Tetragonal TaNb3Co4 from first principles

This crystal was modelled from TaNi (P4/nmm) by replacing 75% of the Ta by Nb in an ordered pattern, then replacing Ni by Co.

Structure relaxed by r2SCAN in our DFT code. Relaxed separately: the hybrid HSE06 (our DFT code), PBEsol (our DFT code) and the machine-learned potential SevenNet-l3i5.

Computing times, on virtual CPUs of a shared AMD EPYC server
Method | k-points | One run
r2SCAN (our DFT code) | 9×9×9 | 92 s on 1 CPU
r2SCAN (VASP) | 9×9×9 | not given
PBEsol (our DFT code) | 9×9×9 | 59 s on 1 CPU
r2SCAN+rVV10 (our DFT code) | 9×9×9 | 60 s on 1 CPU
HSE06 (our DFT code) | 9×9×9 | 76 s on 12 CPUs
HISS (our DFT code) | 9×9×9 | 81 s on 12 CPUs
SevenNet-l3i5 | n/a | under 1 s on 1 CPU
One run is the wall time to compute the 8-atom cell from scratch, at fixed geometry with those k-points, plus any analysis of its bands, orbitals and charges, which differs between methods.

The properties listed below are for a state with no moment on Co. HSE06 tends to make a metal's bands too wide and its moments too large, so a GGA is often nearer to measurement. The density of states is a broadened average over interpolated bands, and can be 20% or more from the value at the Fermi level itself.

The crystal is tetragonal (I4mm). Its primitive cell in POSCAR format:
TaNb3Co4
1.0
-3.1463 3.1463 0
-3.1463 -3.1463 0
3.1463 0 5.7029
Co Nb Ta
4 3 1
Direct
0.065 0.065 0.63
0.565 0.565 0.63
0.4355 0.9355 0.3711
0.9347 0.4347 0.3694
0.8322 0.8322 0.1643
0.3322 0.3322 0.1643
0.1681 0.6681 0.8362
0.6673 0.1673 0.8347

Property | r2SCAN | HSE06 | PBEsol | SevenNet-l3i5
Formation energy (eV/atom) | 0.105 | 0.339 | −0.049 | −0.096
Volume per atom (Å³) | 14.11 | 13.96 | 13.86 | 14.11
Bulk modulus (GPa) | n/a | n/a | n/a | 266
Density of states within 0.4 eV of E_F (states/eV per atom) | 1.15 | 0.77 | 1.16 | n/a

It has no band gap in r2SCAN, and the states at the Fermi level are mainly Co d. It has none in HSE06 or HISS either. The hybrid HISS in our DFT code disagrees on the density of states within 0.4 eV of E_F, giving 0.46 states/eV per atom.

At 0 K, SevenNet-l3i5 finds it unstable, with imaginary vibration in a supercell of 64 atoms (down to 78i cm⁻¹). In r2SCAN it is unstable against its elements.